Relaxed structures: Mo4Te3

Biaxial strain was applied to Mo4Te3 in the (0001) plane. Positive strain is tensile. The atoms and the rest of the lattice relaxed, so that the only stress is the imposed one.

Mo4Te3 (R-3m), unstable to distortion according to a learned potential, relaxed in PBE (VASP):
{"group": "R-3m", "cell": {"a": 3.307, "c": 44.5}, "sites": [["Mo", "6c", 0, 0, 0.1488], ["Mo", "6c", 0, 0, 0.2858], ["Te", "3a", 0, 0, 0], ["Te", "6c", 0, 0, 0.4243]]}

Mo4Te3 (R-3m), -0.8% biaxial strain in the (0001) plane, relaxed in PBE (VASP):
{"group": "R-3m", "cell": {"a": 3.281, "c": 44.667}, "sites": [["Mo", "6c", 0, 0, 0.1487], ["Mo", "6c", 0, 0, 0.2858], ["Te", "3a", 0, 0, 0], ["Te", "6c", 0, 0, 0.4246]]}

Mo4Te3 (R-3m), +0.8% biaxial strain in the (0001) plane, relaxed in PBE (VASP):
{"group": "R-3m", "cell": {"a": 3.334, "c": 44.35}, "sites": [["Mo", "6c", 0, 0, 0.1489], ["Mo", "6c", 0, 0, 0.2857], ["Te", "3a", 0, 0, 0], ["Te", "6c", 0, 0, 0.4242]]}

Mo4Te3 (R-3m), +1.6% biaxial strain in the (0001) plane, relaxed in PBE (VASP):
{"group": "R-3m", "cell": {"a": 3.36, "c": 44.198}, "sites": [["Mo", "6c", 0, 0, 0.149], ["Mo", "6c", 0, 0, 0.2857], ["Te", "3a", 0, 0, 0], ["Te", "6c", 0, 0, 0.424]]}

Mo4Te3 (R-3m), +1.6% biaxial strain in the (0001) plane, other dimensions held, relaxed in PBE (VASP):
{"group": "R-3m", "cell": {"a": 3.36, "c": 44.519}, "sites": [["Mo", "6c", 0, 0, 0.1492], ["Mo", "6c", 0, 0, 0.2858], ["Te", "3a", 0, 0, 0], ["Te", "6c", 0, 0, 0.4236]]}
